Crystal record: TlYSn2O6 (I-42m)

TlYSn2O6 was derived from CsLaSn2O6 (I-42m; itself made from BaPbO3 by substitution) by replacing La by Y, then replacing Cs by Tl.

VASP relaxed the cell in PBEsol, with PBE PAW potentials (O, Y_sv, Sn_d, Tl_d), a 520 eV cutoff, Gaussian smearing of 0.1 eV. A copy was also relaxed with the machine-learned potential MACE-MPA-0.

Computing times, on virtual CPUs of a shared server
Method | k-points | One run
PBEsol (VASP) | 8×8×8 | 4.2 min on 1 CPU
MACE-MPA-0 | n/a | under 1 s on 1 CPU
One run is the wall time to compute the 10-atom cell from scratch, at fixed geometry with those k-points, plus any analysis of its bands, orbitals and charges, which differs between methods.

A machine-learned potential finds that this structure, once disturbed, distorts and gains at least 33 meV per atom. The density of states is a broadened average over interpolated bands, and can be 20% or more from the value at the Fermi level itself.

Method | Formation energy (eV/atom) | Volume per atom (Å³) | Density of states at E_F (states/eV per atom)
PBEsol | −1.930 | 13.05 | 0.03
MACE-MPA-0 | −1.962 | 13.65 | n/a

It has no band gap in PBEsol, and the states at the Fermi level are mainly O p and Tl s.

At 0 K, MACE-MPA-0 finds it unstable, with imaginary vibration at the zone centre (down to 167i cm⁻¹).

The crystal is tetragonal (I-42m). Its primitive cell in fractional coordinates:
a, b, c = 5.748, 5.748, 5.748 Å; α, β, γ = 121.74°, 121.74°, 87°
O 0.468 0.468 0.3617
O 0.8937 0.532 0
O 0.532 0.8937 0
O 0.1063 0.1063 0.6383
O 0.5 0 0.5
O 0 0.5 0.5
Sn 0.75 0.25 0.5
Sn 0.25 0.75 0.5
Tl 0 0 0
Y 0.5 0.5 0